Relaxed structures: AgAl3In2Se8

In AgAl3In2Se8, every Ag atom was replaced by Cu or Au. Each began in the structure of AgAl3In2Se8, and the atoms and the lattice relaxed within its symmetry.

AgAl3In2Se8 (P-4), relaxed in HSE06 (VASP):
{"group": "P-4", "cell": {"a": 5.651, "c": 11.789}, "sites": [["Ag", "1a", 0, 0, 0], ["Al", "1d", 0.5, 0.5, 0.5], ["Al", "2g", 0, 0.5, 0.2624], ["In", "2g", 0, 0.5, 0.745], ["Se", "4h", 0.2294, 0.2557, 0.3943], ["Se", "4h", 0.2454, 0.7172, 0.1381]]}

CuAl3In2Se8 (P-4), relaxed in PBEsol (GPAW):
{"group": "P-4", "cell": {"a": 5.594, "c": 11.095}, "sites": [["Al", "1d", 0.5, 0.5, 0.5], ["Al", "2g", 0, 0.5, 0.2478], ["Cu", "1a", 0, 0, 0], ["In", "2g", 0, 0.5, 0.7587], ["Se", "4h", 0.2235, 0.2496, 0.3902], ["Se", "4h", 0.243, 0.722, 0.1122]]}

CuAl3In2Se8 (P-4), relaxed in r2SCAN (VASP):
{"group": "P-4", "cell": {"a": 5.648, "c": 11.223}, "sites": [["Al", "1d", 0.5, 0.5, 0.5], ["Al", "2g", 0, 0.5, 0.2497], ["Cu", "1a", 0, 0, 0], ["In", "2g", 0, 0.5, 0.7584], ["Se", "4h", 0.2294, 0.2569, 0.3884], ["Se", "4h", 0.2359, 0.7261, 0.1174]]}

AuAl3In2Se8 (P-4), relaxed in PBEsol (GPAW):
{"group": "P-4", "cell": {"a": 5.611, "c": 11.303}, "sites": [["Al", "1d", 0.5, 0.5, 0.5], ["Al", "2g", 0, 0.5, 0.2544], ["Au", "1a", 0, 0, 0], ["In", "2g", 0, 0.5, 0.7525], ["Se", "4h", 0.2223, 0.248, 0.3938], ["Se", "4h", 0.2581, 0.7065, 0.1224]]}

AuAl3In2Se8 (P-4), relaxed in r2SCAN (VASP):
{"group": "P-4", "cell": {"a": 5.662, "c": 11.489}, "sites": [["Al", "1d", 0.5, 0.5, 0.5], ["Al", "2g", 0, 0.5, 0.2571], ["Au", "1a", 0, 0, 0], ["In", "2g", 0, 0.5, 0.7512], ["Se", "4h", 0.2283, 0.2554, 0.3923], ["Se", "4h", 0.2494, 0.7123, 0.1286]]}

AuAl3In2Se8 (P-4), held on the lattice of AgAl3In2Se8, relaxed in HSE06 (VASP):
{"group": "P-4", "cell": {"a": 5.65, "c": 11.786}, "sites": [["Al", "1d", 0.5, 0.5, 0.5], ["Al", "2g", 0, 0.5, 0.2597], ["Au", "1a", 0, 0, 0], ["In", "2g", 0, 0.5, 0.7473], ["Se", "4h", 0.23, 0.2569, 0.3925], ["Se", "4h", 0.2443, 0.719, 0.1346]]}

AuAl3In2Se8 (P-4), held on the lattice of AgAl3In2Se8, relaxed in PBEsol (GPAW):
{"group": "P-4", "cell": {"a": 5.607, "c": 11.417}, "sites": [["Al", "1d", 0.5, 0.5, 0.5], ["Al", "2g", 0, 0.5, 0.2549], ["Au", "1a", 0, 0, 0], ["In", "2g", 0, 0.5, 0.7517], ["Se", "4h", 0.2228, 0.2487, 0.3935], ["Se", "4h", 0.2566, 0.7082, 0.1238]]}

AuAl3In2Se8 (P-4), held on the lattice of AgAl3In2Se8, relaxed in r2SCAN (VASP):
{"group": "P-4", "cell": {"a": 5.654, "c": 11.664}, "sites": [["Al", "1d", 0.5, 0.5, 0.5], ["Al", "2g", 0, 0.5, 0.258], ["Au", "1a", 0, 0, 0], ["In", "2g", 0, 0.5, 0.75], ["Se", "4h", 0.229, 0.2563, 0.392], ["Se", "4h", 0.2471, 0.7148, 0.1308]]}
